Relaxed structures: NaHZnSiO4

Biaxial strain was applied to NaHZnSiO4 in the (100) plane. Positive strain is tensile. Indices refer to the conventional cell of the ordered crystal (P212121). The atoms and the rest of the lattice relaxed, so that the only stress is the imposed one.

NaHZnSiO4 (P212121), relaxed in PBEsol (Quantum ESPRESSO):
{"group": "P2_12_12_1", "cell": {"a": 5.165, "b": 7.659, "c": 9.335}, "sites": [["H", "4a", 0.0201, 0.2893, 0.6277], ["Na", "4a", 0.0227, 0.2095, 0.3369], ["O", "4a", 0.077, 0.958, 0.8276], ["O", "4a", 0.1032, 0.17, 0.5938], ["O", "4a", 0.128, 0.8327, 0.5666], ["O", "4a", 0.1708, 0.5192, 0.3491], ["Si", "4a", 0.0149, 0.4861, 0.8393], ["Zn", "4a", 0.0253, 0.1106, 0.9903]]}

NaHZnSiO4 (P212121), +0.75% biaxial strain in the (100) plane, relaxed in PBEsol (Quantum ESPRESSO):
{"group": "P2_12_12_1", "cell": {"a": 5.138, "b": 7.716, "c": 9.405}, "sites": [["H", "4a", 0.0208, 0.287, 0.6283], ["Na", "4a", 0.0232, 0.2094, 0.3372], ["O", "4a", 0.0738, 0.9577, 0.8273], ["O", "4a", 0.1022, 0.1684, 0.5947], ["O", "4a", 0.1277, 0.8328, 0.5674], ["O", "4a", 0.1683, 0.5203, 0.3502], ["Si", "4a", 0.016, 0.4852, 0.839], ["Zn", "4a", 0.0252, 0.1109, 0.9887]]}

NaHZnSiO4 (P212121), +1.5% biaxial strain in the (100) plane, relaxed in PBEsol (Quantum ESPRESSO):
{"group": "P2_12_12_1", "cell": {"a": 5.111, "b": 7.774, "c": 9.475}, "sites": [["H", "4a", 0.0215, 0.2848, 0.6289], ["Na", "4a", 0.0237, 0.2094, 0.3376], ["O", "4a", 0.0706, 0.9574, 0.8269], ["O", "4a", 0.1013, 0.1669, 0.5956], ["O", "4a", 0.1273, 0.833, 0.5681], ["O", "4a", 0.1658, 0.5213, 0.3513], ["Si", "4a", 0.0171, 0.4844, 0.8388], ["Zn", "4a", 0.0251, 0.1112, 0.9872]]}

NaHZnSiO4 (P212121), +2.25% biaxial strain in the (100) plane, relaxed in PBEsol (Quantum ESPRESSO):
{"group": "P2_12_12_1", "cell": {"a": 5.085, "b": 7.831, "c": 9.545}, "sites": [["H", "4a", 0.0224, 0.2823, 0.6296], ["Na", "4a", 0.0245, 0.2095, 0.3376], ["O", "4a", 0.0676, 0.957, 0.8266], ["O", "4a", 0.101, 0.1653, 0.5966], ["O", "4a", 0.1273, 0.8329, 0.569], ["O", "4a", 0.1636, 0.5223, 0.3525], ["Si", "4a", 0.0178, 0.4835, 0.8385], ["Zn", "4a", 0.0249, 0.1114, 0.9857]]}

NaHZnSiO4 (P212121), +2.25% biaxial strain in the (100) plane, other dimensions held, relaxed in PBEsol (Quantum ESPRESSO):
{"group": "P2_12_12_1", "cell": {"a": 5.166, "b": 7.831, "c": 9.545}, "sites": [["H", "4a", 0.0234, 0.2822, 0.6298], ["Na", "4a", 0.0253, 0.2096, 0.3379], ["O", "4a", 0.0669, 0.9575, 0.8263], ["O", "4a", 0.1012, 0.1655, 0.5966], ["O", "4a", 0.1312, 0.8335, 0.5688], ["O", "4a", 0.1703, 0.524, 0.3544], ["Si", "4a", 0.0159, 0.4831, 0.8392], ["Zn", "4a", 0.0236, 0.1123, 0.9858]]}
